Relaxed structures: CdGa2S3Se

In CdGa2S3Se, every Cd atom was replaced by Mg or Ca. Each began in the structure of CdGa2S3Se, and the atoms and the lattice relaxed within its symmetry.

CdGa2S3Se (P1), relaxed in PBEsol (our DFT code):
7
Lattice="5.5387 0.0061 -0.0017 -0.0858 5.6084 -0.0083 -2.6908 -2.7276 5.1767" pbc="T T T"
Cd 5.527 0.006 0.006
S 1.433 1.541 1.393
S 3.962 4.127 1.391
Ga -0.071 2.831 2.545
Se 1.396 -1.143 3.666
S -1.331 1.369 3.77
Ga -0.01 0.117 5.164

CdGa2S3Se (P1), relaxed in SOGGA (VASP):
7
Lattice="5.5138 0.0062 -0.0053 -0.0854 5.5825 -0.0104 -2.6822 -2.7171 5.1435" pbc="T T T"
Cd 5.506 0.004 0.001
S 1.438 1.53 1.393
S 3.935 4.115 1.388
Ga -0.074 2.815 2.525
Se 1.392 -1.13 3.633
S -1.335 1.348 3.731
Ga -0.016 0.117 5.13

CdGa2S3Se (P1), relaxed in r2SCAN+rVV10 (our DFT code):
7
Lattice="5.5751 0.0111 -0.0088 -0.0814 5.6454 -0.0127 -2.7176 -2.7521 5.1591" pbc="T T T"
Cd 5.569 0.007 0.001
S 1.438 1.576 1.377
S 3.998 4.141 1.37
Ga -0.074 2.847 2.531
Se 1.373 -1.166 3.663
S -1.324 1.379 3.751
Ga -0.018 0.116 5.142

CdGa2S3Se (P1), relaxed in r2SCANh (our DFT code):
7
Lattice="5.6154 0.0103 -0.0047 -0.0829 5.6855 -0.0087 -2.7329 -2.7675 5.1759" pbc="T T T"
Cd 5.608 0.009 0.005
S 1.429 1.608 1.368
S 4.046 4.146 1.364
Ga -0.072 2.87 2.542
Se 1.363 -1.19 3.691
S -1.306 1.414 3.788
Ga -0.013 0.12 5.163

CdGa2S3Se (P1), relaxed in HSE06 (our DFT code):
7
Lattice="5.6375 0.0084 0.0001 -0.0852 5.7067 -0.0048 -2.7382 -2.7732 5.2077" pbc="T T T"
Cd 5.627 0.009 0.008
S 1.425 1.616 1.373
S 4.068 4.153 1.373
Ga -0.07 2.882 2.561
Se 1.37 -1.197 3.719
S -1.302 1.432 3.827
Ga -0.008 0.122 5.2

CdGa2S3Se (P1), relaxed in LDA (SIESTA):
7
Lattice="5.4506 0.0078 -0.0143 -0.0827 5.5195 -0.0148 -2.6605 -2.6913 5.1743" pbc="T T T"
Cd -0.075 5.509 -0.003
S 1.449 1.482 1.414
S 3.867 4.117 1.399
Ga -0.082 2.779 2.533
Se 1.402 -1.103 3.645
S -1.371 1.3 3.72
Ga -0.027 0.119 5.152

MgGa2S3Se (P1), relaxed in PBEsol (our DFT code):
7
Lattice="5.5018 0.0136 -0.0047 -0.0776 5.5867 -0.0088 -2.6794 -2.7212 5.1459" pbc="T T T"
Mg 0.005 -0.011 0.028
S 3.963 4.14 1.346
S 1.399 1.521 1.353
Ga -0.072 2.823 2.529
Se 1.405 -1.17 3.671
S -1.351 1.394 3.77
Ga -0.015 0.116 5.124

MgGa2S3Se (P1), relaxed in SOGGA (VASP):
7
Lattice="5.477 0.0146 -0.0083 -0.0762 5.5628 -0.0099 -2.6713 -2.7113 5.113" pbc="T T T"
Mg 0.009 -0.013 0.029
S 3.938 4.131 1.341
S 1.403 1.511 1.352
Ga -0.074 2.808 2.511
Se 1.401 -1.158 3.64
S -1.356 1.376 3.732
Ga -0.021 0.118 5.09

MgGa2S3Se (P1), relaxed in r2SCAN+rVV10 (our DFT code):
7
Lattice="5.5078 0.0167 -0.0086 -0.0746 5.5837 -0.0126 -2.6875 -2.7248 5.1645" pbc="T T T"
Mg 0.008 -0.012 0.027
S 1.39 1.53 1.341
S 3.982 4.136 1.33
Ga -0.074 2.819 2.533
Se 1.389 -1.189 3.703
S -1.344 1.401 3.788
Ga -0.02 0.115 5.141

MgGa2S3Se (P1), relaxed in r2SCANh (our DFT code):
7
Lattice="5.5423 0.0147 -0.0051 -0.0772 5.6159 -0.0095 -2.7 -2.7366 5.1766" pbc="T T T"
Mg 0.007 -0.011 0.026
S 1.38 1.556 1.332
S 4.022 4.137 1.324
Ga -0.073 2.837 2.541
Se 1.381 -1.209 3.726
S -1.329 1.429 3.818
Ga -0.015 0.118 5.157

MgGa2S3Se (P1), relaxed in HSE06 (our DFT code):
7
Lattice="5.563 0.0124 -0.0015 -0.0799 5.6363 -0.0065 -2.7056 -2.7425 5.1985" pbc="T T T"
Mg 0.006 -0.011 0.026
S 1.378 1.563 1.335
S 4.041 4.146 1.331
Ga -0.072 2.849 2.555
Se 1.388 -1.214 3.744
S -1.328 1.444 3.846
Ga -0.011 0.12 5.182

MgGa2S3Se (P1), relaxed in LDA (SIESTA):
7
Lattice="5.426 0.0162 -0.0158 -0.0737 5.5101 -0.0133 -2.6545 -2.6897 5.1402" pbc="T T T"
Mg 0.018 -0.015 0.028
S 1.42 1.469 1.377
S 3.879 4.132 1.357
Ga -0.081 2.776 2.517
Se 1.408 -1.132 3.648
S -1.386 1.33 3.719
Ga -0.031 0.12 5.111

CaGa2S3Se (P1), relaxed in PBEsol (our DFT code):
7
Lattice="6.3119 -0.025 -0.0377 -0.1311 6.4054 -0.0219 -3.0851 -3.1041 4.0318" pbc="T T T"
Ca -0.098 6.377 -0.019
S 1.637 1.962 1.21
S 4.46 4.513 1.196
Ga -0.11 3.236 1.953
Se 1.354 -1.297 2.704
S -1.373 1.52 2.76
Ga -0.057 0.145 3.995

CaGa2S3Se (P1), relaxed in SOGGA (VASP):
7
Lattice="6.3088 -0.0352 -0.0396 -0.1415 6.4043 -0.0329 -3.0803 -3.1063 3.945" pbc="T T T"
S 1.648 1.958 1.208
S 4.44 4.506 1.193
Ga -0.117 3.229 1.901
Se 1.361 -1.29 2.625
S -1.379 1.496 2.661
Ga -0.062 0.142 3.903
Ca -3.195 3.269 3.901

CaGa2S3Se (P1), relaxed in r2SCAN+rVV10 (our DFT code):
7
Lattice="6.324 -0.0168 -0.0404 -0.123 6.4211 -0.0181 -3.0968 -3.1136 4.07" pbc="T T T"
Ca -0.087 6.394 -0.006
S 1.634 1.986 1.2
S 4.481 4.519 1.182
Ga -0.108 3.245 1.974
Se 1.338 -1.313 2.755
S -1.36 1.533 2.803
Ga -0.058 0.147 4.033

CaGa2S3Se (P1), relaxed in r2SCANh (our DFT code):
7
Lattice="6.2983 0.036 -0.0337 -0.0687 6.4194 -0.0051 -3.1049 -3.1303 4.2199" pbc="T T T"
Ca 0.041 -0.024 0.091
S 1.627 2.017 1.189
S 4.516 4.537 1.172
Ga -0.079 3.249 2.056
Se 1.305 -1.333 2.887
S -1.32 1.571 2.957
Ga -0.048 0.152 4.189

CaGa2S3Se (P1), relaxed in HSE06 (our DFT code):
7
Lattice="6.2485 0.0901 -0.0313 -0.013 6.4106 0.0053 -3.1048 -3.1462 4.3651" pbc="T T T"
Ca 0.047 -0.024 0.176
S 1.627 2.031 1.192
S 4.524 4.568 1.169
Ga -0.051 3.247 2.135
Se 1.287 -1.341 2.995
S -1.301 1.596 3.087
Ga -0.044 0.157 4.329

CaGa2S3Se (P1), relaxed in LDA (SIESTA):
7
Lattice="6.2862 -0.049 -0.0455 -0.1553 6.3905 -0.0404 -3.0673 -3.0983 3.8871" pbc="T T T"
S 1.661 1.925 1.224
S 4.397 4.515 1.203
Ga -0.127 3.216 1.864
Se 1.386 -1.273 2.563
S -1.415 1.461 2.573
Ga -0.071 0.143 3.835
Ca -3.197 3.261 3.823

MgGa2S3Se (P1), held on the lattice of CdGa2S3Se, relaxed in r2SCAN (our DFT code):
7
Lattice="5.6201 0.0099 -0.0046 -0.0834 5.6908 -0.0086 -2.7349 -2.7697 5.1848" pbc="T T T"
Mg 0.007 -0.012 0.025
S 1.383 1.592 1.324
S 4.089 4.17 1.318
Ga -0.075 2.876 2.545
Se 1.385 -1.236 3.74
S -1.33 1.464 3.838
Ga -0.015 0.12 5.166

MgGa2S3Se (P1), held on the lattice of CdGa2S3Se, relaxed in PBEsol (our DFT code):
7
Lattice="5.5387 0.0061 -0.0017 -0.0859 5.6084 -0.0083 -2.6908 -2.7276 5.1767" pbc="T T T"
Mg 0.004 -0.011 0.023
S 3.995 4.138 1.35
S 1.393 1.535 1.353
Ga -0.074 2.834 2.544
Se 1.406 -1.183 3.704
S -1.344 1.411 3.806
Ga -0.012 0.117 5.158

MgGa2S3Se (P1), held on the lattice of CdGa2S3Se, relaxed in SOGGA (VASP):
7
Lattice="5.5138 0.0062 -0.0053 -0.0853 5.5826 -0.0104 -2.6821 -2.7171 5.1436" pbc="T T T"
Mg -0.079 5.57 0.013
S 3.969 4.127 1.345
S 1.397 1.523 1.351
Ga -0.077 2.818 2.524
Se 1.403 -1.171 3.672
S -1.349 1.392 3.768
Ga -0.017 0.117 5.123

MgGa2S3Se (P1), held on the lattice of CdGa2S3Se, relaxed in r2SCAN+rVV10 (our DFT code):
7
Lattice="5.5751 0.0111 -0.0089 -0.0814 5.6454 -0.0127 -2.7176 -2.7522 5.159" pbc="T T T"
Mg 0.008 -0.013 0.025
S 1.389 1.562 1.329
S 4.041 4.158 1.319
Ga -0.077 2.85 2.529
Se 1.389 -1.215 3.708
S -1.342 1.432 3.797
Ga -0.02 0.116 5.136

MgGa2S3Se (P1), held on the lattice of CdGa2S3Se, relaxed in r2SCANh (our DFT code):
7
Lattice="5.6154 0.0103 -0.0047 -0.0829 5.6855 -0.0087 -2.7329 -2.7674 5.1759" pbc="T T T"
Mg 0.007 -0.012 0.025
S 1.379 1.594 1.32
S 4.088 4.163 1.313
Ga -0.075 2.873 2.54
Se 1.379 -1.238 3.737
S -1.325 1.465 3.833
Ga -0.015 0.12 5.158

MgGa2S3Se (P1), held on the lattice of CdGa2S3Se, relaxed in HSE06 (our DFT code):
7
Lattice="5.6376 0.0084 0.0001 -0.0851 5.7068 -0.005 -2.7383 -2.7734 5.208" pbc="T T T"
Mg 0.006 -0.011 0.025
S 1.376 1.603 1.324
S 4.11 4.171 1.323
Ga -0.074 2.886 2.559
Se 1.386 -1.245 3.765
S -1.321 1.482 3.872
Ga -0.01 0.123 5.194

MgGa2S3Se (P1), held on the lattice of CdGa2S3Se, relaxed in LDA (SIESTA):
7
Lattice="5.4506 0.0075 -0.0143 -0.0829 5.5201 -0.0148 -2.6604 -2.6915 5.1743" pbc="T T T"
Mg -0.068 5.505 0.008
S 1.415 1.475 1.379
S 3.899 4.124 1.362
Ga -0.084 2.781 2.531
Se 1.41 -1.14 3.679
S -1.382 1.339 3.753
Ga -0.029 0.119 5.147
